AuGaSSe (P-3m1)

This crystal was built from InGaSSe (P-3m1; itself made from InSe by substitution) by replacing In by Au.

The geometry is from PBE+D3(BJ) (VASP, 520 eV cutoff) under symmetry constraints.

Computing times, on virtual CPUs of a shared server
Method | k-points | One run
PBE+D3(BJ) (VASP) | 12×12×3 | 3 min on 2 CPUs
One run is the wall time to compute the 8-atom cell from scratch, at fixed geometry with those k-points, plus any analysis of its bands, orbitals and charges, which differs between methods.

A machine-learned potential finds that this structure, once disturbed, distorts and gains at least 118 meV per atom. The density of states is a broadened average over interpolated bands, and can be 20% or more from the value at the Fermi level itself. The formation energy's elemental references include the S8 molecule.

The crystal is trigonal (P-3m1). Its primitive cell in POSCAR format:
AuGaSSe
1.0
3.5228 0 0
-1.7614 3.0508 0
0 0 15.6522
S Ga Se Au
2 2 2 2
Direct
0.6667 0.3333 0.5937
0.3333 0.6667 0.4063
0.6667 0.3333 0.3346
0.3333 0.6667 0.6654
0.3333 0.6667 0.0633
0.6667 0.3333 0.9367
0.3333 0.6667 0.8225
0.6667 0.3333 0.1775

Property | PBE+D3(BJ)
Formation energy (eV/atom) | −0.142
Volume per atom (Å³) | 21.03
Density of states at E_F (states/eV per atom) | 0.57

It has no band gap in PBE+D3(BJ).